Relaxed structures: InGaAsSb

In InGaAsSb, every As atom was replaced by N or P. Each began in the structure of InGaAsSb, and the atoms and the lattice relaxed within its symmetry.

InGaAsSb (P3m1), relaxed in LDA (CP2K):
{"group": "P3m1", "cell": {"a": 4.264, "c": 14.115}, "sites": [["As", "1a", 0, 0, 0.0819], ["As", "1c", "2/3", "1/3", 0.3059], ["Ga", "1a", 0, 0, 0.256], ["Ga", "1c", "2/3", "1/3", 0.4801], ["In", "1a", 0, 0, 0.7402], ["In", "1c", "2/3", "1/3", 0.0197], ["Sb", "1a", 0, 0, 0.5434], ["Sb", "1c", "2/3", "1/3", 0.8218]]}

InGaNSb (P3m1), unstable to distortion according to a learned potential, relaxed in PBE (VASP):
{"group": "P3m1", "cell": {"a": 3.452, "c": 16.334}, "sites": [["Ga", "1a", 0, 0, 0.2422], ["Ga", "1c", "2/3", "1/3", 0.3995], ["In", "1a", 0, 0, 0.7204], ["In", "1c", "2/3", "1/3", 0.0717], ["N", "1a", 0, 0, 0.125], ["N", "1c", "2/3", "1/3", 0.281], ["Sb", "1a", 0, 0, 0.5134], ["Sb", "1c", "2/3", "1/3", 0.8958]]}

InGaNSb (P3m1), unstable to distortion according to a learned potential, relaxed in LDA (CP2K):
{"group": "P3m1", "cell": {"a": 3.38, "c": 15.93}, "sites": [["Ga", "1a", 0, 0, 0.243], ["Ga", "1c", "2/3", "1/3", 0.4016], ["In", "1a", 0, 0, 0.7187], ["In", "1c", "2/3", "1/3", 0.07], ["N", "1a", 0, 0, 0.1244], ["N", "1c", "2/3", "1/3", 0.2817], ["Sb", "1a", 0, 0, 0.5159], ["Sb", "1c", "2/3", "1/3", 0.8936]]}

InGaPSb (P3m1), relaxed in PBE (VASP):
{"group": "P3m1", "cell": {"a": 4.284, "c": 14.2}, "sites": [["Ga", "1a", 0, 0, 0.2557], ["Ga", "1c", "2/3", "1/3", 0.4715], ["In", "1a", 0, 0, 0.7392], ["In", "1c", "2/3", "1/3", 0.0285], ["P", "1a", 0, 0, 0.0856], ["P", "1c", "2/3", "1/3", 0.3025], ["Sb", "1a", 0, 0, 0.5396], ["Sb", "1c", "2/3", "1/3", 0.8265]]}

InGaPSb (P3m1), relaxed in LDA (CP2K):
{"group": "P3m1", "cell": {"a": 4.185, "c": 13.889}, "sites": [["Ga", "1a", 0, 0, 0.2561], ["Ga", "1c", "2/3", "1/3", 0.4722], ["In", "1a", 0, 0, 0.7389], ["In", "1c", "2/3", "1/3", 0.0276], ["P", "1a", 0, 0, 0.0855], ["P", "1c", "2/3", "1/3", 0.3026], ["Sb", "1a", 0, 0, 0.5398], ["Sb", "1c", "2/3", "1/3", 0.8264]]}

InGaPSb (P3m1), held on the lattice of InGaAsSb, relaxed in PBE (VASP):
{"group": "P3m1", "cell": {"a": 4.373, "c": 14.453}, "sites": [["Ga", "1a", 0, 0, 0.2544], ["Ga", "1c", "2/3", "1/3", 0.4725], ["In", "1a", 0, 0, 0.7405], ["In", "1c", "2/3", "1/3", 0.0279], ["P", "1a", 0, 0, 0.0851], ["P", "1c", "2/3", "1/3", 0.3036], ["Sb", "1a", 0, 0, 0.5399], ["Sb", "1c", "2/3", "1/3", 0.8251]]}

InGaPSb (P3m1), held on the lattice of InGaAsSb, relaxed in LDA (CP2K):
{"group": "P3m1", "cell": {"a": 4.265, "c": 14.114}, "sites": [["Ga", "1a", 0, 0, 0.2549], ["Ga", "1c", "2/3", "1/3", 0.4732], ["In", "1a", 0, 0, 0.7401], ["In", "1c", "2/3", "1/3", 0.0271], ["P", "1a", 0, 0, 0.0849], ["P", "1c", "2/3", "1/3", 0.3036], ["Sb", "1a", 0, 0, 0.5401], ["Sb", "1c", "2/3", "1/3", 0.8251]]}
